Relaxed structures: NiCu7Zn4

One point defect at a time was put into NiCu7Zn4: Cu vacancy (next to 6 Cu and 6 Zn); Zn vacancy (site 2 of 2). The perfect cell has 24 atoms. Its lattice was held, and the atoms relaxed.

NiCu7Zn4 (P-1), relaxed in r2SCAN+rVV10:
{"group": "P-1", "cell": {"a": 4.471, "b": 5.07, "c": 6.756, "alpha": 77.9, "beta": 71.74, "gamma": 89.52}, "sites": [["Cu", "1c", 0, 0.5, 0], ["Cu", "2i", 0.1683, 0.4172, 0.3325], ["Cu", "2i", 0.3284, 0.8322, 0.6689], ["Cu", "2i", 0.4985, 0.7481, 0.9976], ["Ni", "1a", 0, 0, 0], ["Zn", "2i", 0.1711, 0.9232, 0.3241], ["Zn", "2i", 0.3277, 0.3324, 0.6739]]}

A neutral Cu vacancy (next to 6 Cu and 6 Zn) in NiCu7Zn4 (P-1), 24-atom cell, relaxed in r2SCAN:
23
Lattice="4.505 -5.0436 0.0719 4.4669 5.1444 -0.1668 2.4384 -1.2341 6.2968" pbc="T T T"
Cu 2.218 -1.255 0.007
Cu 6.72 -1.208 -0.039
Zn 3.058 0.024 2.006
Zn 7.534 0.073 1.974
Zn 5.29 1.34 1.972
Cu 5.256 3.893 1.953
Zn 5.277 -3.754 2.12
Cu 3.046 -2.501 2.098
Cu 7.538 -2.457 2.08
Cu 5.279 -1.232 2.07
Cu 6.116 0.075 4.144
Cu 3.872 1.331 4.127
Zn 6.139 2.593 4.12
Zn 6.133 -2.489 4.248
Zn 3.872 -1.263 4.232
Zn 8.363 -1.059 4.192
Cu 6.166 -5.025 4.268
Ni 6.928 -1.182 6.237
Cu 4.687 0.077 6.216
Cu 9.175 0.135 6.181
Cu 6.924 1.355 6.18
Cu 6.927 -3.732 6.305
Ni 2.442 -1.237 6.291

A neutral Cu vacancy (next to 6 Cu and 6 Zn) in NiCu7Zn4 (P-1), 24-atom cell, relaxed in PBEsol:
23
Lattice="4.4906 -5.0282 0.0641 4.4465 5.1229 -0.1655 2.4249 -1.2261 6.2708" pbc="T T T"
Cu 2.211 -1.254 0.003
Cu 6.697 -1.207 -0.045
Cu 5.233 3.877 1.943
Zn 3.042 0.024 1.998
Zn 7.502 0.072 1.964
Zn 5.265 1.334 1.962
Zn 5.255 -3.742 2.11
Cu 3.035 -2.492 2.088
Cu 7.509 -2.45 2.065
Cu 5.259 -1.227 2.056
Cu 6.088 0.074 4.123
Cu 3.852 1.328 4.109
Zn 6.114 2.581 4.099
Cu 6.141 -5.008 4.244
Zn 6.105 -2.483 4.223
Zn 3.857 -1.258 4.211
Zn 8.329 -1.056 4.167
Ni 6.897 -1.178 6.208
Cu 4.663 0.079 6.191
Cu 9.136 0.134 6.15
Cu 6.893 1.35 6.151
Cu 6.899 -3.718 6.275
Ni 2.428 -1.23 6.267

A neutral Cu vacancy (next to 6 Cu and 6 Zn) in NiCu7Zn4 (P-1), 24-atom cell, relaxed in r2SCAN+rVV10:
23
Lattice="4.4876 -5.0168 0.0725 4.4531 5.1202 -0.163 2.4323 -1.2257 6.2684" pbc="T T T"
Cu 6.698 -1.198 -0.037
Cu 5.241 3.874 1.946
Zn 3.046 0.025 2
Zn 7.508 0.078 1.971
Zn 5.271 1.335 1.965
Zn 5.256 -3.733 2.119
Cu 3.037 -2.489 2.091
Cu 7.512 -2.441 2.072
Cu 5.262 -1.222 2.062
Cu 6.096 0.078 4.127
Cu 3.861 1.327 4.109
Zn 6.121 2.583 4.101
Zn 6.113 -2.473 4.229
Zn 3.861 -1.258 4.213
Zn 8.335 -1.048 4.174
Cu 6.143 -4.995 4.25
Ni 6.906 -1.173 6.211
Cu 4.673 0.079 6.191
Cu 9.147 0.139 6.155
Cu 6.907 1.352 6.15
Cu 6.907 -3.709 6.28
Cu 4.643 -2.476 6.274
Ni 2.435 -1.227 6.264

A neutral Zn vacancy (site 2 of 2) in NiCu7Zn4 (P-1), 24-atom cell, relaxed in r2SCAN:
23
Lattice="4.505 -5.0436 0.0719 4.4669 5.1444 -0.1668 2.4384 -1.2341 6.2968" pbc="T T T"
Cu 2.227 1.322 -0.052
Cu 6.746 1.362 -0.097
Cu 4.474 2.577 -0.096
Cu 4.501 -2.528 0.034
Cu 2.242 -1.255 0.02
Cu 6.718 -1.2 -0.005
Ni 4.465 0.025 -0.032
Cu 5.273 3.909 1.938
Cu 5.277 -1.25 2.048
Zn 2.947 0.095 2.02
Zn 7.639 0.144 1.955
Zn 5.278 1.317 1.971
Cu 3.07 -2.483 2.122
Cu 7.543 -2.423 2.068
Cu 6.129 0.059 4.128
Cu 3.853 1.328 4.128
Cu 8.366 1.376 4.071
Zn 6.11 2.6 4.122
Zn 6.114 -2.531 4.161
Zn 3.891 -1.206 4.219
Zn 8.352 -1.142 4.196
Cu 6.14 -5.039 4.284
Ni 2.469 -1.252 6.291

A neutral Zn vacancy (site 2 of 2) in NiCu7Zn4 (P-1), 24-atom cell, relaxed in PBEsol:
23
Lattice="4.4906 -5.0282 0.0641 4.4465 5.1229 -0.1655 2.4249 -1.2261 6.2708" pbc="T T T"
Cu 2.217 1.317 -0.053
Cu 6.718 1.352 -0.101
Cu 4.455 2.566 -0.098
Cu 4.485 -2.522 0.03
Cu 2.235 -1.253 0.017
Cu 6.693 -1.199 -0.011
Ni 4.447 0.022 -0.036
Zn 7.611 0.142 1.944
Cu 5.249 3.891 1.932
Cu 5.257 -1.247 2.036
Zn 2.928 0.097 2.011
Zn 5.255 1.31 1.962
Cu 3.06 -2.473 2.111
Cu 7.514 -2.417 2.052
Zn 6.087 -2.525 4.135
Cu 6.102 0.058 4.108
Cu 3.834 1.324 4.111
Cu 8.329 1.369 4.05
Zn 6.082 2.59 4.103
Zn 3.874 -1.2 4.198
Zn 8.317 -1.143 4.172
Cu 6.115 -5.022 4.26
Ni 2.457 -1.242 6.267

A neutral Zn vacancy (site 2 of 2) in NiCu7Zn4 (P-1), 24-atom cell, relaxed in r2SCAN+rVV10:
23
Lattice="4.4876 -5.0168 0.0725 4.4531 5.1202 -0.163 2.4323 -1.2257 6.2684" pbc="T T T"
Cu 6.722 1.357 -0.095
Cu 4.46 2.567 -0.093
Cu 4.485 -2.515 0.036
Cu 2.235 -1.248 0.019
Cu 6.696 -1.191 -0.003
Ni 4.448 0.025 -0.03
Cu 2.219 1.316 -0.047
Cu 5.257 3.896 1.933
Cu 5.26 -1.246 2.042
Zn 2.938 0.097 2.015
Zn 7.611 0.145 1.951
Zn 5.261 1.313 1.966
Cu 3.059 -2.469 2.112
Cu 7.517 -2.409 2.062
Zn 6.093 -2.516 4.142
Cu 6.109 0.062 4.112
Cu 3.843 1.324 4.113
Cu 8.34 1.373 4.051
Zn 6.092 2.591 4.105
Zn 3.879 -1.197 4.2
Zn 8.324 -1.135 4.178
Cu 6.118 -5.01 4.264
Ni 2.464 -1.24 6.265
